Relaxed structures: Y5Ru4Ga

One point defect at a time was put into Y5Ru4Ga: Y vacancy (8-fold site); Y vacancy (14-fold site); Y vacancy (13-fold site). The perfect cell has 40 atoms. Its lattice was held, and the atoms relaxed.

A neutral Y vacancy (8-fold site) in Y5Ru4Ga (P4/mmm), 40-atom cell, relaxed in r2SCAN:
{"group": "I4/mmm", "cell": {"a": 6.857, "c": 34.392}, "sites": [["Ga", "8f", 0.25, 0.25, 0.25], ["Ru", "16m", 0.2459, 0.2459, 0.4523], ["Ru", "16m", 0.2499, 0.2499, 0.1471], ["Y", "2b", 0, 0, 0.5], ["Y", "4c", 0, 0.5, 0], ["Y", "4e", 0, 0, 0.0903], ["Y", "4e", 0, 0, 0.1919], ["Y", "4e", 0, 0, 0.3057], ["Y", "4e", 0, 0, 0.4029], ["Y", "8g", 0, 0.5, 0.0968], ["Y", "8g", 0, 0.5, 0.1941]]}

A neutral Y vacancy (8-fold site) in Y5Ru4Ga (P4/mmm), 40-atom cell, relaxed in PBEsol:
{"group": "I4/mmm", "cell": {"a": 6.78, "c": 34.023}, "sites": [["Ga", "8f", 0.25, 0.25, 0.25], ["Ru", "16m", 0.2455, 0.2455, 0.4523], ["Ru", "16m", 0.25, 0.25, 0.147], ["Y", "2b", 0, 0, 0.5], ["Y", "4c", 0, 0.5, 0], ["Y", "4e", 0, 0, 0.09], ["Y", "4e", 0, 0, 0.1918], ["Y", "4e", 0, 0, 0.3057], ["Y", "4e", 0, 0, 0.4029], ["Y", "8g", 0, 0.5, 0.0967], ["Y", "8g", 0, 0.5, 0.1941]]}

A neutral Y vacancy (13-fold site) in Y5Ru4Ga (P4/mmm), 40-atom cell, relaxed in r2SCAN:
{"group": "I4mm", "cell": {"a": 6.857, "c": 34.392}, "sites": [["Ga", "8c", 0.197, 0.197, 0.2374], ["Ru", "8c", 0.2471, 0.2471, 0.652], ["Ru", "8c", 0.2471, 0.2471, 0.8514], ["Ru", "8c", 0.2491, 0.2491, 0.0518], ["Ru", "8c", 0.2497, 0.2497, 0.9523], ["Y", "2a", 0, 0, 0.0037], ["Y", "2a", 0, 0, 0.1067], ["Y", "2a", 0, 0, 0.3082], ["Y", "2a", 0, 0, 0.4045], ["Y", "2a", 0, 0, 0.5021], ["Y", "2a", 0, 0, 0.6004], ["Y", "2a", 0, 0, 0.698], ["Y", "2a", 0, 0, 0.8045], ["Y", "2a", 0, 0, 0.9037], ["Y", "4b", 0, 0.5, 0.0009], ["Y", "4b", 0, 0.5, 0.0982], ["Y", "4b", 0, 0.5, 0.1924], ["Y", "4b", 0, 0.5, 0.3029], ["Y", "4b", 0, 0.5, 0.4023]]}

A neutral Y vacancy (13-fold site) in Y5Ru4Ga (P4/mmm), 40-atom cell, relaxed in PBEsol:
{"group": "I4mm", "cell": {"a": 6.78, "c": 34.023}, "sites": [["Ga", "8c", 0.1987, 0.1987, 0.2376], ["Ru", "8c", 0.2468, 0.2468, 0.8513], ["Ru", "8c", 0.2469, 0.2469, 0.6522], ["Ru", "8c", 0.2491, 0.2491, 0.0518], ["Ru", "8c", 0.2496, 0.2496, 0.9522], ["Y", "2a", 0, 0, 0.0037], ["Y", "2a", 0, 0, 0.1067], ["Y", "2a", 0, 0, 0.3081], ["Y", "2a", 0, 0, 0.4045], ["Y", "2a", 0, 0, 0.5022], ["Y", "2a", 0, 0, 0.6005], ["Y", "2a", 0, 0, 0.6985], ["Y", "2a", 0, 0, 0.804], ["Y", "2a", 0, 0, 0.9037], ["Y", "4b", 0, 0.5, 0.0009], ["Y", "4b", 0, 0.5, 0.0982], ["Y", "4b", 0, 0.5, 0.1926], ["Y", "4b", 0, 0.5, 0.3025], ["Y", "4b", 0, 0.5, 0.4022]]}
